Relaxed structures from a DFT study of interstitial P in CaF2 (Fm-3m)

They can include metastable forms and reference structures, such as a clean host or a free molecule. Learned potentials proposed many of the starting structures, and made any amorphous part.

A periodic cell (Ca20F40P, charge -3), relaxed in r2SCAN:
61
Lattice="-2.7192 5.4383 8.1575 8.1575 5.4383 2.7192 -8.1575 5.4383 -2.7192" pbc="T T T"
P -7.029 5.269 -1.28
F -4.049 6.84 -1.274
Ca -2.9 2.672 0.028
Ca 0.035 5.28 0.042
Ca -2.722 8.16 0.009
Ca -5.106 5.315 0.319
F -1.517 6.501 1.087
F 1.152 6.813 1.344
F -4.136 9.558 1.315
F -1.393 3.946 1.393
F 4.031 4.082 1.386
F -6.747 6.954 1.412
F 1.439 4.078 1.51
F -4.029 6.879 1.502
F -3.88 4.018 1.648
F -1.627 9.071 1.683
Ca 0.028 2.393 2.385
Ca 2.663 5.567 2.741
Ca -5.436 8.223 2.738
F 2.702 8.323 2.693
Ca -2.67 10.793 2.673
Ca -2.579 5.486 2.775
Ca 0.247 8.426 2.822
F 6.492 6.594 3.823
F -1.284 6.93 3.889
F -9.599 9.582 3.91
F -1.308 4.088 4.031
F -4.079 9.558 4.039
F -1.363 12.283 3.987
F 1.418 4.152 4.137
F -3.997 6.805 4.071
F -6.826 9.528 4.149
F -4.027 12.242 4.074
F 4.026 6.711 4.205
F 1.308 6.816 4.213
F -1.308 9.645 4.199
F 1.465 9.672 4.454
Ca 0.045 5.377 5.386
Ca -2.686 8.31 5.425
Ca -5.41 10.975 5.443
Ca -2.686 13.615 5.398
Ca 2.735 8.132 5.479
Ca 0.027 11.05 5.453
F -1.247 6.865 6.41
F -4.396 7.08 6.51
F -3.969 9.72 6.667
F -4.057 12.368 6.701
F 1.377 6.778 6.846
F -6.526 9.626 6.819
F -1.203 9.671 6.781
F 1.407 12.274 6.78
F -1.331 12.353 6.821
F 1.364 9.427 6.928
F 4.089 9.549 6.894
Ca -2.91 5.796 7.549
Ca 2.598 10.872 8.106
F -2.507 8.002 8.158
Ca -0.124 8.046 8.182
Ca -0.142 13.879 8.422
F 1.254 12.164 9.416
F 3.957 9.6 9.517

A periodic cell (Ca20F40P, charge -1), relaxed in r2SCAN:
61
Lattice="-2.7192 5.4383 8.1575 8.1575 5.4383 2.7192 -8.1575 5.4383 -2.7192" pbc="T T T"
F -4.141 6.912 -1.267
F -3.788 4.24 -1.223
Ca -2.739 2.734 -0.006
Ca -2.76 8.229 -0.036
Ca -5.062 5.518 0.405
F 0.973 1.622 0.967
F 1.272 6.733 1.244
F -1.319 4.095 1.306
F -1.356 6.804 1.31
F -6.694 6.945 1.313
F -1.555 9.53 1.299
F -4.188 9.606 1.341
F 1.369 4.123 1.368
F 4.034 4.166 1.383
F -3.89 4.018 1.548
P 1.46 10.118 1.468
F -3.904 7.003 1.555
F 2.258 8.647 2.273
Ca -0.005 2.716 2.662
Ca 2.65 5.536 2.688
Ca -0.045 8.181 2.673
Ca -5.463 8.27 2.74
Ca -2.75 10.902 2.679
Ca -2.63 5.472 2.776
F -9.61 9.536 3.871
F -1.353 4.074 4.008
F -1.366 6.839 4.042
F 6.649 6.795 4.029
F -1.347 9.552 4.044
F -1.356 12.254 4.032
F 1.312 4.155 4.079
F -4.101 6.832 4.086
F 4.006 6.827 4.063
F 1.29 6.864 4.106
F -6.82 9.555 4.11
F -4.096 9.583 4.06
F -4.087 12.251 4.061
F 1.536 9.705 4.405
Ca -0.016 5.467 5.433
Ca -2.723 8.227 5.376
Ca -0.007 10.935 5.403
Ca -2.748 13.598 5.37
Ca 2.702 8.154 5.478
Ca -5.461 10.939 5.459
F -1.412 6.833 6.634
F -4.189 6.904 6.683
F -3.987 9.559 6.727
F -1.388 12.276 6.735
F 1.331 12.284 6.733
F 1.339 6.81 6.828
F -1.332 9.556 6.755
F 4.061 9.569 6.813
F -4.112 12.29 6.773
F 1.325 9.512 6.896
Ca -2.943 5.515 7.901
Ca -2.735 10.876 8.101
Ca 2.632 10.921 8.095
Ca -0.038 13.631 8.116
Ca -0.051 8.165 8.154
F 3.969 9.527 9.41
F 1.33 12.287 9.455

A periodic cell (Ca20F40P, charge +1), relaxed in r2SCAN:
61
Lattice="-2.7192 5.4383 8.1575 8.1575 5.4383 2.7192 -8.1575 5.4383 -2.7192" pbc="T T T"
F -4.091 4.137 -1.358
F -4.136 6.824 -1.359
F -6.76 6.899 -1.296
P 0 1.565 0.009
Ca -2.781 2.862 0.01
Ca 0.002 5.423 0.005
Ca -2.83 8.101 0.007
Ca -0.003 9.842 0.001
Ca -5.448 5.459 0.052
F -4.113 9.539 1.347
F -4.104 4.136 1.375
F -1.4 4.148 1.402
F 4.092 4.137 1.367
F 1.398 4.15 1.405
F -4.103 6.807 1.39
F -1.348 6.819 1.366
F 1.367 6.82 1.354
F -6.807 6.859 1.352
F -1.501 9.393 1.483
F 1.481 9.393 1.508
Ca -2.72 5.496 2.749
Ca 2.75 5.492 2.725
Ca -5.435 8.194 2.724
Ca -2.766 10.891 2.711
Ca 0.011 2.864 2.788
Ca 0.003 8.098 2.834
F -9.372 9.394 3.964
F -1.355 12.263 4.022
F -1.363 4.137 4.097
F 1.373 4.138 4.112
F -1.361 6.824 4.139
F 1.388 6.808 4.107
F -4.067 6.857 4.099
F 4.097 6.859 4.073
F 6.749 6.895 4.118
F -6.762 9.539 4.101
F 1.344 9.541 4.117
F -4.087 9.574 4.058
F -1.353 9.575 4.072
F -4.101 12.245 4.056
Ca -2.721 13.535 5.332
Ca 2.721 8.193 5.441
Ca -2.724 8.298 5.38
Ca -5.464 10.932 5.439
Ca 0.005 10.934 5.417
Ca 0.05 5.459 5.456
F -4.118 6.896 6.748
F -1.296 6.903 6.757
F 1.351 6.859 6.812
F 4.098 9.54 6.767
F -4.115 9.587 6.762
F -1.318 9.59 6.766
F 1.388 9.573 6.789
F 1.388 12.246 6.777
F -4.083 12.256 6.813
F -1.37 12.259 6.797
Ca 2.729 10.895 8.115
Ca 0.065 8.3 8.155
Ca 0.115 13.535 8.158
F 3.959 9.391 9.374
F 1.419 12.264 9.526

A periodic cell (Ca20F40P, charge +3), relaxed in r2SCAN:
61
Lattice="-2.7192 5.4383 8.1575 8.1575 5.4383 2.7192 -8.1575 5.4383 -2.7192" pbc="T T T"
F -4.211 6.852 -1.318
Ca -2.942 2.957 -0.06
P 0.007 2.083 0.01
Ca 0.001 5.446 0.005
Ca -2.803 8.075 0.049
Ca -0.002 10.021 0
Ca -5.45 5.451 0.083
F 1.205 1.594 1.261
F 1.394 6.831 1.328
F -6.814 6.855 1.29
F -4.086 9.533 1.343
F -1.404 3.856 1.413
F -4.118 4.162 1.393
F 1.409 4.151 1.402
F 4.175 4.19 1.415
F -1.33 6.689 1.443
F -4.095 6.799 1.432
F -1.446 9.35 1.451
F 1.424 9.457 1.474
Ca 2.793 5.52 2.732
Ca -5.438 8.185 2.725
Ca -2.804 10.862 2.712
Ca -2.737 5.46 2.787
Ca 0.026 8.067 2.834
Ca 0.054 2.954 2.955
F 7.194 6.539 3.657
F -1.38 12.301 3.852
F -9.43 9.349 3.995
F -4.155 9.61 4.027
F -1.354 9.621 4.02
F -1.364 4.184 4.146
F 1.439 4.172 4.138
F 1.44 6.795 4.111
F 4.252 6.88 4.051
F -6.79 9.535 4.103
F 1.344 9.518 4.098
F -4.158 12.232 4.052
F -4.061 6.855 4.158
F -1.337 6.863 4.317
Ca -2.771 8.389 5.216
Ca -2.744 13.505 5.33
Ca 2.721 8.193 5.439
Ca 0.02 10.898 5.379
Ca -5.509 10.954 5.433
Ca 0.087 5.426 5.453
F -1.388 12.126 6.721
F 1.376 12.236 6.734
F 1.194 6.881 6.832
F -1.31 9.294 6.752
F 4.095 9.517 6.784
F -6.892 9.628 6.752
F -4.124 9.582 6.763
F 1.404 9.6 6.769
F -4.111 12.264 6.836
F -3.909 7.013 6.917
F -1.737 6.54 7.243
Ca 2.734 10.89 8.082
Ca 0.088 13.515 8.118
Ca 0.23 8.398 8.222
F 4.01 9.448 9.404
F 1.496 12.291 9.481

A periodic cell (Ca20F40P, charge +5), relaxed in r2SCAN:
61
Lattice="-2.7192 5.4383 8.1575 8.1575 5.4383 2.7192 -8.1575 5.4383 -2.7192" pbc="T T T"
F -6.788 5.095 -1.335
P -6.807 6.697 -1.302
F -5.19 6.731 -1.276
Ca -2.641 2.66 -0.144
Ca -2.745 8.064 0.156
Ca -5.156 4.852 0.327
F -6.838 6.653 0.328
F 1.909 5.178 0.764
F -4.175 6.605 1.302
F -0.28 1.23 1.397
F -1.257 3.962 1.361
F -4.082 9.432 1.381
F -1.34 9.461 1.383
F 1.312 2.856 1.47
F -3.833 3.773 1.534
F 4.169 3.952 1.454
F -1.344 6.699 1.499
F 1.505 7.942 1.514
Ca 2.912 5.495 2.719
Ca -5.396 8.155 2.691
Ca -2.753 5.425 2.837
Ca -2.785 10.718 2.768
Ca -0.101 8.014 2.94
Ca -0.364 3.018 3.084
F 1.342 3.993 4.009
F 4.458 6.666 3.974
F -6.759 9.447 4.035
F -1.387 12.191 3.972
F 1.476 6.677 4.132
F -4.126 6.773 4.052
F -4.127 9.44 4.061
F -1.459 9.439 4.069
F 1.306 9.457 4.096
F -4.138 12.09 4.052
F -9.458 9.474 4.152
F -1.541 4.183 4.347
F -1.345 6.742 4.421
Ca -2.846 8.139 5.387
Ca -5.465 10.741 5.366
Ca -0.191 10.757 5.399
Ca -2.872 13.417 5.399
Ca 0.123 5.375 5.513
Ca 2.747 8.027 5.51
F 1.251 12.219 6.321
F 1.475 9.658 6.619
F -1.442 9.317 6.705
F -4.11 9.455 6.743
F -1.529 12.15 6.715
F -3.925 6.634 6.849
F 4.059 9.429 6.795
F -6.799 9.497 6.783
F -4.416 12.108 6.85
F 1.232 6.866 6.974
Ca -2.983 15.789 7.861
F -1.352 6.742 7.959
Ca 0.206 8.694 7.988
Ca 0.085 13.385 7.951
Ca 2.772 10.839 8.071
Ca -2.855 10.857 8.072
F 3.903 9.23 9.376
F 1.502 12.215 9.354

A periodic cell (Ca20F40P, charge -2, atomic moments summing to 0.6 μB), relaxed in r2SCAN:
61
Lattice="-2.7192 5.4383 8.1575 8.1575 5.4383 2.7192 -8.1575 5.4383 -2.7192" pbc="T T T"
F -4.152 6.876 -1.27
Ca -2.91 2.705 0.04
Ca -2.759 8.224 -0.011
Ca -5.144 5.364 0.307
F 0.735 2.035 0.71
F -1.35 4.105 1.273
F -1.349 6.803 1.323
F 1.289 6.801 1.278
F -6.715 6.888 1.271
F -4.206 9.548 1.313
P 1.347 10.107 1.305
F 4.055 4.116 1.355
F 1.409 4.257 1.427
F -1.603 9.474 1.384
F -3.974 6.891 1.469
F -3.879 4.083 1.62
Ca -0.016 2.74 2.634
Ca 2.673 5.614 2.715
Ca -5.466 8.234 2.689
Ca 0.059 8.208 2.717
Ca -2.722 10.865 2.719
Ca -2.616 5.517 2.767
F 2.78 8.276 2.753
F -9.591 9.527 3.831
F -1.363 4.095 3.972
F 6.579 6.793 4.037
F -1.37 6.871 4.028
F -4.108 9.558 4.029
F -1.356 12.28 4.047
F 1.299 4.106 4.087
F -4.084 6.834 4.059
F -6.796 9.546 4.092
F -1.357 9.574 4.093
F -4.081 12.267 4.093
F 4.051 6.702 4.202
F 1.253 6.768 4.164
F 1.381 9.628 4.345
Ca -0.028 5.428 5.448
Ca 2.696 8.145 5.38
Ca -2.723 8.257 5.39
Ca -5.444 10.958 5.437
Ca -0.014 10.953 5.414
Ca -2.745 13.623 5.404
F -1.404 6.828 6.563
F -4.245 7.013 6.649
F -3.943 9.667 6.684
F 1.359 12.273 6.711
F 1.344 6.831 6.828
F -6.492 9.64 6.836
F -1.306 9.573 6.78
F 4.068 9.558 6.837
F -4.118 12.336 6.788
F -1.374 12.273 6.756
F 1.343 9.53 6.854
Ca -2.98 5.691 7.88
Ca -2.712 10.897 8.138
Ca 2.663 10.893 8.072
Ca -0.038 8.187 8.16
Ca 0.01 13.625 8.202
F 1.376 12.165 9.409
F 3.982 9.597 9.458

A periodic cell (Ca20F40P, atomic moments summing to 0.5 μB), relaxed in r2SCAN:
61
Lattice="-2.7192 5.4383 8.1575 8.1575 5.4383 2.7192 -8.1575 5.4383 -2.7192" pbc="T T T"
P -6.702 5.249 -1.331
F -4.134 6.925 -1.251
F -3.876 4.275 -1.171
Ca -2.734 2.743 -0.002
Ca -2.73 8.21 -0.008
Ca -5.021 5.481 0.498
F 0.964 1.667 0.952
F 1.298 6.715 1.276
F -1.332 6.787 1.346
F -1.363 9.504 1.27
F -4.105 9.578 1.335
F -1.314 4.083 1.358
F 1.381 4.107 1.39
F 4.044 4.175 1.353
F -6.691 6.914 1.352
F -3.884 3.959 1.59
F -3.874 6.981 1.575
F 1.972 8.926 1.93
Ca 0.006 2.759 2.723
Ca 2.682 5.5 2.704
Ca -0.021 8.134 2.707
Ca -2.724 10.891 2.662
Ca -2.616 5.455 2.814
Ca -5.435 8.268 2.751
F 6.672 6.768 3.989
F -9.626 9.468 4.004
F -1.337 9.54 4.01
F -1.341 12.248 4.012
F -1.338 4.076 4.094
F 1.341 4.148 4.12
F -4.089 6.824 4.078
F -1.336 6.83 4.068
F 1.313 6.839 4.104
F 4.016 6.809 4.063
F -4.091 9.588 4.068
F -4.083 12.229 4.067
F -6.83 9.54 4.163
F 1.468 9.602 4.261
Ca -2.726 8.238 5.376
Ca -0.001 10.905 5.379
Ca -2.751 13.561 5.384
Ca -0.016 5.449 5.485
Ca 2.707 8.123 5.488
Ca -5.455 10.932 5.49
F -1.453 6.797 6.646
F -4.26 6.953 6.619
F -1.381 12.22 6.729
F 1.323 12.276 6.729
F -4.02 9.55 6.762
F -1.331 9.53 6.754
F 1.332 9.527 6.817
F 4.067 9.556 6.817
F -4.096 12.264 6.805
F 1.326 6.807 6.852
Ca -2.728 10.853 8.128
Ca 2.618 10.924 8.066
Ca -0.054 13.559 8.08
Ca -0.003 8.22 8.15
F 3.917 9.472 9.357
F 1.297 12.317 9.47
Ca 5.088 10.95 10.481

A periodic cell (Ca20F40P, charge +2, atomic moments summing to 0.7 μB), relaxed in r2SCAN:
61
Lattice="-2.7192 5.4383 8.1575 8.1575 5.4383 2.7192 -8.1575 5.4383 -2.7192" pbc="T T T"
F -4.131 4.153 -1.367
F -6.893 6.84 -1.411
F -4.187 6.838 -1.34
P 0.001 1.828 0.007
Ca -2.877 2.898 0.005
Ca 0.002 5.426 0.005
Ca -2.799 8.086 0.025
Ca 0.001 10.12 0.002
Ca -5.448 5.444 0.066
F 1.392 6.783 1.346
F -6.81 6.859 1.302
F -4.091 9.53 1.345
F -4.115 4.146 1.395
F -1.396 4.073 1.408
F 1.405 4.074 1.402
F -4.098 6.799 1.41
F -1.34 6.782 1.395
F -1.447 9.415 1.434
F 1.431 9.416 1.452
Ca 2.766 5.483 2.726
Ca -5.436 8.187 2.724
Ca -2.78 10.881 2.713
Ca -2.72 5.482 2.769
Ca 0.023 8.086 2.804
Ca 0.003 2.9 2.884
F 6.858 6.838 3.986
F -9.426 9.413 4.012
F -4.109 9.583 4.046
F -1.347 9.59 4.029
F -1.373 12.277 3.973
F 1.394 4.147 4.122
F -1.37 4.153 4.137
F 1.407 6.799 4.104
F -4.063 6.858 4.145
F 4.144 6.859 4.069
F -6.783 9.53 4.102
F 1.343 9.53 4.096
F -4.123 12.236 4.062
F -1.342 6.838 4.192
Ca -2.718 8.335 5.284
Ca 2.721 8.187 5.442
Ca -5.482 10.92 5.44
Ca 0.004 10.92 5.397
Ca -2.739 13.523 5.361
Ca 0.063 5.444 5.455
F 1.3 6.859 6.817
F -4.121 9.511 6.763
F -1.319 9.512 6.759
F 4.099 9.53 6.788
F 1.399 9.584 6.769
F -4.108 12.219 6.82
F -1.376 12.219 6.771
F 1.382 12.237 6.756
F -3.982 6.836 6.861
F -1.414 6.837 6.898
Ca 2.732 10.882 8.1
Ca 0.083 13.524 8.14
Ca 0.161 8.337 8.16
F 4.009 9.413 9.43
F 1.415 9.591 9.533
F 1.47 12.276 9.505

A periodic cell (Ca20F40P, charge +4, atomic moments summing to 0.7 μB), relaxed in r2SCAN:
61
Lattice="-2.7192 5.4383 8.1575 8.1575 5.4383 2.7192 -8.1575 5.4383 -2.7192" pbc="T T T"
F -6.852 5.068 -1.401
P -6.873 6.736 -1.399
F -4.119 4.139 -1.332
F -5.21 6.781 -1.337
Ca -2.68 2.711 -0.108
Ca -2.746 8.065 0.114
Ca -5.288 5.02 0.364
F -0.447 1.277 1.239
F -6.836 6.708 1.195
F 1.237 2.959 1.309
F -4.034 6.615 1.281
F -4.105 9.424 1.35
F -1.343 9.431 1.347
F -1.255 3.949 1.416
F 4.153 3.98 1.449
F -1.226 6.69 1.441
F -3.893 3.843 1.484
F 1.79 7.798 1.836
Ca -5.453 8.08 2.627
Ca 2.862 5.564 2.699
Ca -2.82 10.688 2.746
Ca -2.666 5.371 2.79
Ca -0.078 8.003 2.937
Ca -0.242 2.869 3.124
F 1.359 4.077 3.983
F 4.402 6.704 4.019
F -4.075 6.751 3.968
F -6.799 9.391 4.033
F -4.169 9.411 4.031
F -1.441 9.448 4.035
F -4.178 12.06 4.05
F -1.487 12.149 3.959
F 1.285 9.386 4.113
F 1.434 6.659 4.207
F -9.49 9.457 4.201
F -1.478 4.11 4.346
F -1.346 6.714 4.387
Ca -2.843 8.146 5.329
Ca -5.503 10.718 5.351
Ca -0.103 10.829 5.355
Ca -2.883 13.395 5.373
Ca 0.106 5.346 5.522
Ca 2.771 8.019 5.457
F 1.525 9.633 6.573
F 1.328 12.164 6.628
F -1.427 9.331 6.654
F -4.116 9.43 6.727
F -1.512 12.18 6.708
F -3.935 6.669 6.753
F 4.102 9.424 6.761
F -4.397 12.078 6.83
F 1.222 6.846 6.977
Ca -3.053 15.837 7.809
F -1.377 6.737 7.873
Ca 0.227 8.699 7.954
Ca -2.82 10.794 8.03
Ca 2.765 10.881 8.016
Ca 0.064 13.376 8.056
F -0.724 10.721 8.81
F 3.869 9.214 9.324
F 1.564 12.224 9.415

A periodic cell (Ca20F40P, charge +5), relaxed in r2SCAN:
61
Lattice="-2.7192 5.4383 8.1575 8.1575 5.4383 2.7192 -8.1575 5.4383 -2.7192" pbc="T T T"
F -6.67 6.558 -1.561
F -4.002 6.64 -1.023
Ca -3.108 2.757 0.148
Ca -5.514 5.325 0.102
Ca -2.865 8.109 0.34
Ca -0.024 10.373 0.315
Ca -0.222 5.637 0.368
Ca -0.075 2.561 0.57
F -6.793 7.286 1.173
P -8.064 8.296 1.212
F -1.572 4.048 1.388
F 4.078 6.694 1.513
F -4.266 6.667 1.614
F -4.349 9.432 1.627
F 3.998 4.02 1.681
F 1.272 6.652 1.689
F -1.519 6.824 1.672
F 1.354 9.248 1.659
F -1.463 9.399 1.75
F -7.268 9.182 2.354
F -0.676 1.993 2.826
F 0.786 3.761 2.779
Ca -2.872 5.351 2.846
Ca -2.89 10.823 2.786
Ca 2.714 5.446 2.942
Ca -5.335 7.933 3.054
Ca -0.036 8.102 3.106
F 6.459 6.486 3.395
F -1.136 3.905 4.066
F -1.515 6.672 4.194
F -9.394 9.423 4.249
F 3.878 9.46 4.235
F 3.954 6.783 4.279
F -4.301 9.456 4.276
F -3.906 12.164 4.331
F 1.261 6.618 4.388
F -4.132 6.699 4.438
F 1.241 9.639 4.376
F -1.569 9.904 4.42
F -0.576 12.825 5.064
Ca -2.716 8.195 5.367
Ca 2.691 8.063 5.675
Ca -5.286 10.834 5.765
Ca -2.84 13.516 5.791
Ca -0.344 5.852 5.871
Ca -0.096 10.461 6.056
F -0.533 8.138 6.229
F -6.845 9.418 6.673
F -2.483 6.558 6.916
F 1.287 12.175 6.941
F 4.235 9.425 7.045
F 1.448 6.441 7.102
F -3.913 9.202 7.051
F -1.533 12.015 7.082
F -4.164 12.233 7.094
F -4.159 14.847 7.078
F 1.585 9.399 7.154
F -1.253 9.559 8.332
Ca 0.397 7.987 8.418
Ca 2.761 10.761 8.444
Ca -0.13 13.33 8.385

A periodic cell (Ca20F40P, charge +4, atomic moments summing to 0.7 μB), relaxed in r2SCAN:
61
Lattice="-2.7192 5.4383 8.1575 8.1575 5.4383 2.7192 -8.1575 5.4383 -2.7192" pbc="T T T"
F -4.272 6.923 -1.346
Ca -3.004 2.981 -0.094
Ca -3.021 8.25 -0.034
P -0.051 1.546 0.053
Ca -5.442 5.482 0.096
F -0.981 2.642 0.987
F 1.124 1.579 1.242
F 1.301 7.115 1.172
F 4.016 4.266 1.349
F -6.755 6.911 1.313
F -4.146 9.673 1.326
F 1.312 4.225 1.418
F -3.945 4.258 1.414
F -4.073 6.922 1.445
F -1.571 8.998 1.545
F 1.363 9.659 1.46
F -1.133 6.295 1.641
Ca 2.737 5.62 2.717
Ca -2.754 10.874 2.675
Ca -5.416 8.286 2.757
Ca -2.826 5.686 2.916
Ca 0.159 2.974 2.99
Ca 0.003 8.127 2.986
F 7.363 5.803 3.499
F -9.359 9.275 3.843
F -1.345 12.352 3.766
F -1.36 4.257 3.927
F 1.435 6.854 4.117
F 4.252 6.94 4.056
F 1.405 9.573 4.128
F -6.718 9.66 4.11
F -4.109 9.707 4.07
F -1.351 9.684 4.082
F -4.136 12.298 4.074
F 1.439 4.254 4.173
F -4.118 7 4.277
F -1.378 6.955 4.457
Ca -2.684 13.617 5.144
Ca -2.791 8.502 5.339
Ca 0.039 10.972 5.384
Ca 0.058 5.467 5.473
Ca 2.741 8.252 5.456
Ca -5.504 11.071 5.454
F -6.881 9.704 6.75
F -1.416 12.226 6.651
F 1.382 12.311 6.723
F 1.186 6.944 6.82
F -1.349 9.486 6.79
F 1.379 9.646 6.776
F 4.064 9.619 6.795
F -4.161 9.692 6.88
F -3.961 7.028 7.035
F -4.018 12.532 7.023
F -1.84 6.054 7.282
Ca -2.626 10.946 8.086
Ca 2.692 10.929 8.102
Ca 0.214 13.655 8.058
Ca -2.721 14.337 8.141
Ca 0.118 8.433 8.154
F 3.967 9.635 9.467
F 1.431 12.359 9.469

A periodic cell (Ca20F40P, charge +5), relaxed in HSE06:
61
Lattice="-2.7192 5.4383 8.1575 8.1575 5.4383 2.7192 -8.1575 5.4383 -2.7192" pbc="T T T"
F -6.794 5.103 -1.337
P -6.811 6.696 -1.299
F -5.205 6.728 -1.275
Ca -2.65 2.658 -0.158
Ca -2.741 8.066 0.161
Ca -5.158 4.845 0.323
F -6.842 6.65 0.32
F 1.876 5.173 0.792
F -4.17 6.597 1.299
F -0.273 1.232 1.399
F -1.263 3.955 1.352
F -4.088 9.425 1.381
F -1.341 9.464 1.371
F 1.31 2.847 1.475
F -3.84 3.761 1.533
F 4.164 3.944 1.459
F -1.328 6.697 1.507
F 1.567 7.949 1.568
Ca 2.914 5.502 2.719
Ca -5.393 8.162 2.696
Ca -2.75 5.424 2.829
Ca -2.792 10.71 2.765
Ca -0.088 8.009 2.94
Ca -0.369 3.021 3.083
F 1.333 3.981 4.021
F 4.485 6.649 3.956
F -4.122 6.766 4.046
F -6.76 9.453 4.043
F -4.141 12.094 4.048
F -1.391 12.192 3.972
F 1.491 6.67 4.143
F -4.124 9.438 4.06
F -1.45 9.444 4.053
F 1.302 9.464 4.103
F -9.455 9.482 4.165
F -1.546 4.19 4.347
F -1.33 6.751 4.434
Ca -2.841 8.146 5.373
Ca -5.457 10.736 5.361
Ca -0.197 10.761 5.396
Ca -2.876 13.412 5.4
Ca 0.129 5.375 5.514
Ca 2.738 8.028 5.513
F 1.232 12.239 6.299
F 1.472 9.675 6.627
F -1.432 9.315 6.691
F -4.1 9.444 6.741
F -1.545 12.15 6.723
F -3.924 6.64 6.837
F 4.058 9.428 6.791
F -6.783 9.509 6.787
F -4.442 12.097 6.86
F 1.229 6.873 6.976
Ca -2.991 15.801 7.855
F -1.356 6.746 7.971
Ca 0.202 8.698 7.989
Ca 0.078 13.386 7.951
Ca 2.776 10.84 8.066
Ca -2.866 10.852 8.068
F 1.504 12.21 9.331
F 3.907 9.225 9.371

A periodic cell (Ca20F40P, charge +4, net moment 1 μB), relaxed in HSE06:
61
Lattice="-2.7192 5.4383 8.1575 8.1575 5.4383 2.7192 -8.1575 5.4383 -2.7192" pbc="T T T"
F -6.824 5.06 -1.427
P -6.854 6.713 -1.415
F -5.2 6.773 -1.36
F -4.117 4.16 -1.308
Ca -2.696 2.719 -0.111
Ca -2.744 8.07 0.119
Ca -5.29 5.045 0.389
F 1.946 5.243 0.698
F -6.839 6.716 1.231
F -0.389 1.242 1.255
F 1.24 2.917 1.308
F -4.022 6.621 1.282
F -1.346 9.437 1.335
F -1.254 3.928 1.421
F 4.154 3.978 1.446
F -4.107 9.416 1.36
F -3.911 3.845 1.481
F -1.231 6.68 1.465
F 1.723 7.792 1.767
Ca -5.463 8.074 2.63
Ca 2.871 5.561 2.7
Ca -2.672 5.364 2.795
Ca -2.828 10.681 2.754
Ca -0.08 8.001 2.941
Ca -0.231 2.866 3.129
F -1.494 12.16 3.949
F 1.357 4.079 3.984
F -4.071 6.749 3.975
F 4.433 6.69 4.006
F -6.802 9.412 4.04
F -4.174 9.41 4.039
F -1.44 9.454 4.031
F 1.29 9.383 4.102
F -4.181 12.067 4.052
F 1.46 6.665 4.198
F -9.499 9.46 4.181
F -1.465 4.11 4.326
F -1.338 6.726 4.411
Ca -2.844 8.155 5.331
Ca -0.09 10.844 5.336
Ca -5.498 10.723 5.357
Ca -2.882 13.401 5.368
Ca 0.12 5.354 5.504
Ca 2.766 8.027 5.47
F -1.41 9.335 6.641
F 1.521 9.643 6.582
F 1.316 12.177 6.637
F -4.112 9.427 6.737
F -1.526 12.172 6.705
F -3.935 6.663 6.76
F 4.103 9.428 6.765
F -4.421 12.073 6.845
F 1.221 6.856 6.966
Ca -3.055 15.827 7.801
F -1.373 6.725 7.864
Ca 0.23 8.713 7.952
Ca -2.834 10.806 8.039
Ca 2.765 10.891 8.015
Ca 0.057 13.388 8.042
F 3.88 9.213 9.325
F 1.55 12.236 9.405

A periodic cell (Ca20F40P, charge +3), relaxed in HSE06:
61
Lattice="-2.7192 5.4383 8.1575 8.1575 5.4383 2.7192 -8.1575 5.4383 -2.7192" pbc="T T T"
F -4.221 6.867 -1.305
Ca -2.943 2.969 -0.055
P 0.005 2.034 0.008
Ca 0.001 5.442 0.004
Ca -2.817 8.073 0.05
Ca -0.001 9.969 0.001
Ca -5.459 5.454 0.09
F 1.2 1.609 1.251
F 1.402 6.835 1.32
F -6.82 6.859 1.285
F -4.097 9.538 1.339
F -1.418 3.863 1.423
F -4.133 4.163 1.384
F 1.413 4.168 1.407
F 4.171 4.2 1.401
F -4.092 6.801 1.437
F -1.456 9.325 1.444
F -1.322 6.674 1.46
F 1.422 9.46 1.49
Ca 2.8 5.524 2.722
Ca -5.438 8.185 2.723
Ca -2.815 10.86 2.709
Ca -2.733 5.46 2.791
Ca 0.032 8.066 2.844
Ca 0.048 2.963 2.952
F 7.211 6.486 3.641
F -1.402 12.318 3.832
F 4.268 6.879 4.047
F -9.42 9.325 4
F -4.144 9.607 4.023
F -1.364 9.632 4.02
F -1.353 4.194 4.146
F 1.428 4.171 4.143
F 1.457 6.799 4.108
F -6.777 9.539 4.108
F 1.337 9.52 4.112
F -4.173 12.236 4.056
F -4.054 6.859 4.163
F -1.314 6.879 4.334
Ca -2.764 8.399 5.216
Ca -2.75 13.502 5.321
Ca 2.721 8.198 5.442
Ca 0.016 10.898 5.375
Ca -5.515 10.962 5.444
Ca 0.099 5.423 5.457
F -1.297 9.301 6.744
F -1.395 12.112 6.705
F 1.375 12.24 6.73
F 1.175 6.88 6.837
F 4.104 9.52 6.772
F -6.888 9.637 6.765
F -4.129 9.6 6.758
F 1.418 9.602 6.78
F -4.119 12.269 6.846
F -3.907 7.033 6.922
F -1.758 6.486 7.254
Ca 2.742 10.891 8.076
Ca 0.099 13.514 8.115
Ca 0.231 8.409 8.22
F 4.014 9.452 9.391
F 1.505 12.307 9.469
